Relaxed structures: SnSe

In SnSe, a fraction x of the Sn atoms was replaced by Ca. Every composition used one cell of 8 atoms with 4 of these sites, and the atoms and the lattice relaxed.

SnSe (Fm-3m), relaxed in BEEF-vdW (VASP):
{"group": "Fm-3m", "cell": {"a": 6.124}, "sites": [["Se", "4b", 0, 0, 0.5], ["Sn", "4a", 0, 0, 0]]}

CaSn3Se4 (Pm-3m), relaxed in PBEsol (Quantum ESPRESSO):
{"group": "Pm-3m", "cell": {"a": 5.933}, "sites": [["Ca", "1a", 0, 0, 0], ["Se", "1b", 0.5, 0.5, 0.5], ["Se", "3d", 0, 0, 0.5], ["Sn", "3c", 0, 0.5, 0.5]]}

CaSn3Se4 (Pm-3m), relaxed in LDA (VASP):
{"group": "Pm-3m", "cell": {"a": 5.886}, "sites": [["Ca", "1a", 0, 0, 0], ["Se", "1b", 0.5, 0.5, 0.5], ["Se", "3d", 0, 0, 0.5], ["Sn", "3c", 0, 0.5, 0.5]]}

CaSn3Se4 (Pm-3m), relaxed in BEEF-vdW (VASP):
{"group": "Pm-3m", "cell": {"a": 6.113}, "sites": [["Ca", "1a", 0, 0, 0], ["Se", "1b", 0.5, 0.5, 0.5], ["Se", "3d", 0, 0, 0.5], ["Sn", "3c", 0, 0.5, 0.5]]}

CaSnSe2 (P4/mmm), relaxed in PBEsol (Quantum ESPRESSO):
{"group": "P4/mmm", "cell": {"a": 4.185, "c": 5.933}, "sites": [["Ca", "1a", 0, 0, 0], ["Se", "1b", 0, 0, 0.5], ["Se", "1c", 0.5, 0.5, 0], ["Sn", "1d", 0.5, 0.5, 0.5]]}

CaSnSe2 (P4/mmm), relaxed in BEEF-vdW (VASP):
{"group": "P4/mmm", "cell": {"a": 4.3, "c": 6.101}, "sites": [["Ca", "1a", 0, 0, 0], ["Se", "1b", 0, 0, 0.5], ["Se", "1c", 0.5, 0.5, 0], ["Sn", "1d", 0.5, 0.5, 0.5]]}

Ca3SnSe4 (Pm-3m), relaxed in PBEsol (Quantum ESPRESSO):
{"group": "Pm-3m", "cell": {"a": 5.906}, "sites": [["Ca", "3d", 0, 0, 0.5], ["Se", "1a", 0, 0, 0], ["Se", "3c", 0, 0.5, 0.5], ["Sn", "1b", 0.5, 0.5, 0.5]]}

Ca3SnSe4 (Pm-3m), relaxed in LDA (VASP):
{"group": "Pm-3m", "cell": {"a": 5.841}, "sites": [["Ca", "3d", 0, 0, 0.5], ["Se", "1a", 0, 0, 0], ["Se", "3c", 0, 0.5, 0.5], ["Sn", "1b", 0.5, 0.5, 0.5]]}

Ca3SnSe4 (Pm-3m), relaxed in BEEF-vdW (VASP):
{"group": "Pm-3m", "cell": {"a": 6.053}, "sites": [["Ca", "3d", 0, 0, 0.5], ["Se", "1a", 0, 0, 0], ["Se", "3c", 0, 0.5, 0.5], ["Sn", "1b", 0.5, 0.5, 0.5]]}

CaSe (Fm-3m), relaxed in BEEF-vdW (VASP):
{"group": "Fm-3m", "cell": {"a": 6.008}, "sites": [["Ca", "4a", 0, 0, 0], ["Se", "4b", 0, 0, 0.5]]}
